Ca4ZrPd5 (P4/mmm)

The starting structure is a calculated one from the Alexandria database (agm006121336).

The geometry is from r2SCAN (our DFT code, 500 eV cutoff) under symmetry constraints. Values from PBEsol (our DFT code) and the machine-learned potential PET-MAD-S 1.6 follow a separate relaxation.

Computing times, on virtual CPUs of a shared AMD EPYC server
Method | k-points | One run
r2SCAN (our DFT code) | 9×9×2 | 79 s on 1 CPU
r2SCAN (VASP) | 9×9×2 | not given
PBEsol (our DFT code) | 9×9×2 | 42 s on 1 CPU
mBEEF (VASP) | 9×9×2 | not given
r2SCAN+D3(BJ)-ATM (our DFT code) | 9×9×2 | 56 s on 1 CPU
HSE06 (our DFT code) | 9×9×2 | 84 s on 6 CPUs
PET-MAD-S 1.6 | n/a | under 1 s on 1 CPU
One run is the wall time to compute the 10-atom cell from scratch, at fixed geometry with those k-points, plus any analysis of its bands, orbitals and charges, which differs between methods.

The density of states is a broadened average over interpolated bands, and can be 20% or more from the value at the Fermi level itself.

{"space_group": "P4/mmm (No. 123)", "abc_angstrom": [3.429, 3.429, 17.891], "angles": [90, 90, 90], "sites": [["Ca", "2g", 0, 0, 0.1973], ["Ca", "2g", 0, 0, 0.399], ["Zr", "1a", 0, 0, 0], ["Pd", "1d", 0.5, 0.5, 0.5], ["Pd", "2h", 0.5, 0.5, 0.0805], ["Pd", "2h", 0.5, 0.5, 0.298]]}

Property | r2SCAN | PBEsol | PET-MAD-S 1.6
Formation energy (eV/atom) | −0.678 | −0.636 | −0.686
Volume per atom (Å³) | 21.04 | 20.44 | 21.00
Bulk modulus (GPa) | n/a | 73 | 69
Density of states at E_F (states/eV per atom) | 0.38 | 0.40 | n/a
Highest phonon at Γ (cm⁻¹) | n/a | 216 | 229

It has no band gap in r2SCAN. It has none in HSE06 either. With 12×12×3 k-points in place of 9×9×2, r2SCAN gives a density of states at E_F of 0.45 states/eV per atom.

At 0 K, PBEsol finds no imaginary vibration at the zone centre.